Relaxed structures: MgZn2O3

In MgZn2O3, a fraction x of the Mg atoms was replaced by Cd. Every composition used one cell of 12 atoms with 2 of these sites, and the atoms and the lattice relaxed.

MgCdZn4O6 (P3m1), relaxed in PBE (VASP):
{"group": "P3m1", "cell": {"a": 3.315, "c": 16.454}, "sites": [["Cd", "1b", "1/3", "2/3", 0.1705], ["Mg", "1b", "1/3", "2/3", 0.6656], ["O", "1a", 0, 0, 0.108], ["O", "1a", 0, 0, 0.6287], ["O", "1b", "1/3", "2/3", 0.3065], ["O", "1b", "1/3", "2/3", 0.7863], ["O", "1c", "2/3", "1/3", 0.4673], ["O", "1c", "2/3", "1/3", 0.9485], ["Zn", "1a", 0, 0, 0.5074], ["Zn", "1a", 0, 0, 0.988], ["Zn", "1c", "2/3", "1/3", 0.3458], ["Zn", "1c", "2/3", "1/3", 0.8273]]}
